Nb2MoSe2Te4 (P3m1)

The starting structure is a calculated one from the Alexandria database (agm004562666).

r2SCAN+rVV10: meta-GGA DFT (VASP), gave the structure
rev-vdW-DF2: plane-wave DFT (VASP), relaxed for itself
PBEsol+SOC: plane-wave DFT (VASP), at the r2SCAN+rVV10 geometry
LDA: plane-wave DFT (GPAW), at the r2SCAN+rVV10 geometry

Computing times, on virtual CPUs of a shared Intel Xeon server
Method | k-points | One run
r2SCAN+rVV10 (VASP) | 10×10×2 | not given
rev-vdW-DF2 (VASP) | 10×10×2 | not given
PBEsol+SOC (VASP) | 10×10×2 | not given
LDA (GPAW) | 10×10×2 | 2.7 min on 2 CPUs
r2SCAN (VASP) | 10×10×2 | not given
r2SCAN-L (VASP) | 10×10×2 | not given
HSEsol (VASP) | 6×6×1 | not given
HSE06 (VASP) | 6×6×1 | not given
PBEsol+DMFT (w2dynamics) | 12×12×2 | not given
One run is the wall time to compute the 9-atom cell from scratch, at fixed geometry with those k-points, plus any analysis of its bands, orbitals and charges, which differs between methods. DMFT's k-points and times are for primitive cells, which can have fewer atoms, and one run covers its bands and all the iterations of its loop.

The density of states is a broadened average over interpolated bands, and can be 20% or more from the value at the Fermi level itself.

{"space_group": "P3m1 (No. 156)", "abc_angstrom": [3.543, 3.543, 21.35], "angles": [90, 90, 120], "sites": [["Se", "1b", 0.3333, 0.6667, 0.5732], ["Se", "1b", 0.3333, 0.6667, 0.722], ["Nb", "1a", 0, 0, 0.9961], ["Nb", "1b", 0.3333, 0.6667, 0.3309], ["Mo", "1a", 0, 0, 0.6476], ["Te", "1a", 0, 0, 0.2429], ["Te", "1a", 0, 0, 0.4191], ["Te", "1b", 0.3333, 0.6667, 0.084], ["Te", "1b", 0.3333, 0.6667, 0.9075]]}

Property | Method and value
Formation energy (eV/atom) | r2SCAN+rVV10 gives −0.519, rev-vdW-DF2 gives −0.447
Volume per atom (Å³) | r2SCAN+rVV10 gives 25.79, rev-vdW-DF2 gives 25.25
Density of states at E_F (states/eV per atom) | r2SCAN+rVV10 gives 0.71, rev-vdW-DF2 gives 0.87, PBEsol+SOC gives 0.82, LDA gives 0.81

It has no band gap in r2SCAN+rVV10, and the states at the Fermi level are mainly Nb d and Te p. Dynamical mean-field theory (PBEsol+DMFT in w2dynamics; U = 3.2 eV and J = 0.53 eV on Mo d; U = 3 eV and J = 0.48 eV on Nb d; a static U of 3 eV on Se p and 2 eV on Te p) describes the paramagnet at 600 K. Such results depend on U and J, and some true Mott insulators stay metals. The paramagnet is a Fermi liquid. It has a mass enhancement of 1.1 and no large unscreened d moment.